Relaxed structures: HfNI

In HfNI, one Hf atom in 8 was replaced by Y or Zr. All runs used one cell of 24 atoms, in which the atoms and the lattice relaxed.

HfNI (R-3m), relaxed in r2SCAN+D3(BJ) (VASP):
{"group": "R-3m", "cell": {"a": 3.679, "c": 31.484}, "sites": [["Hf", "6c", 0, 0, 0.1267], ["I", "6c", 0, 0, 0.3904], ["N", "6c", 0, 0, 0.1941]]}

Y substituting for Hf in HfNI (R-3m), 1 in 8, relaxed in r2SCAN+D3(BJ) (VASP):
{"group": "R3m", "cell": {"a": 7.366, "c": 32.075}, "sites": [["Hf", "3a", 0, 0, 0.1275], ["Hf", "9b", 0.1673, 0.3346, 0.461], ["Hf", "9b", 0.1679, 0.3359, 0.205], ["I", "3a", 0, 0, 0.3912], ["I", "3a", 0, 0, 0.611], ["I", "9b", 0.1668, 0.3336, 0.7232], ["I", "9b", 0.1703, 0.3406, 0.9445], ["N", "3a", 0, 0, 0.1936], ["N", "3a", 0, 0, 0.8044], ["N", "9b", 0.004, 0.502, 0.8051], ["N", "9b", 0.0192, 0.5096, 0.193], ["Y", "3a", 0, 0, 0.8771]]}

Y substituting for Hf in HfNI (R-3m), 1 in 8, relaxed in PBE+D3(BJ) (VASP):
{"group": "R3m", "cell": {"a": 7.355, "c": 31.809}, "sites": [["Hf", "3a", 0, 0, 0.1269], ["Hf", "9b", 0.1672, 0.3344, 0.4605], ["Hf", "9b", 0.1677, 0.3355, 0.2056], ["I", "3a", 0, 0, 0.39], ["I", "3a", 0, 0, 0.6119], ["I", "9b", 0.1668, 0.3336, 0.7221], ["I", "9b", 0.1703, 0.3405, 0.9456], ["N", "3a", 0, 0, 0.1941], ["N", "3a", 0, 0, 0.8039], ["N", "9b", 0.0037, 0.5019, 0.8047], ["N", "9b", 0.0179, 0.509, 0.1934], ["Y", "3a", 0, 0, 0.8773]]}

Zr substituting for Hf in HfNI (R-3m), 1 in 8, relaxed in r2SCAN+D3(BJ) (VASP):
{"group": "R3m", "cell": {"a": 7.37, "c": 31.493}, "sites": [["Hf", "3a", 0, 0, 0.1267], ["Hf", "9b", 0.0002, 0.5001, 0.1267], ["Hf", "9b", 0.1667, 0.3335, 0.2065], ["I", "3a", 0, 0, 0.3905], ["I", "3a", 0, 0, 0.6096], ["I", "9b", 0.1667, 0.3333, 0.7238], ["I", "9b", 0.1672, 0.3344, 0.9431], ["N", "3a", 0, 0, 0.194], ["N", "3a", 0, 0, 0.8057], ["N", "9b", 0.0004, 0.5002, 0.8058], ["N", "9b", 0.003, 0.5015, 0.1939], ["Zr", "3a", 0, 0, 0.874]]}

Zr substituting for Hf in HfNI (R-3m), 1 in 8, relaxed in PBE+D3(BJ) (VASP):
{"group": "R3m", "cell": {"a": 7.357, "c": 31.206}, "sites": [["Hf", "3a", 0, 0, 0.1261], ["Hf", "9b", 0.0001, 0.5001, 0.1261], ["Hf", "9b", 0.1667, 0.3333, 0.2071], ["I", "3a", 0, 0, 0.3892], ["I", "3a", 0, 0, 0.6109], ["I", "9b", 0.1667, 0.3334, 0.7225], ["I", "9b", 0.1671, 0.3341, 0.9443], ["N", "3a", 0, 0, 0.1946], ["N", "3a", 0, 0, 0.8052], ["N", "9b", 0.0004, 0.5002, 0.8053], ["N", "9b", 0.0024, 0.5012, 0.1945], ["Zr", "3a", 0, 0, 0.8744]]}
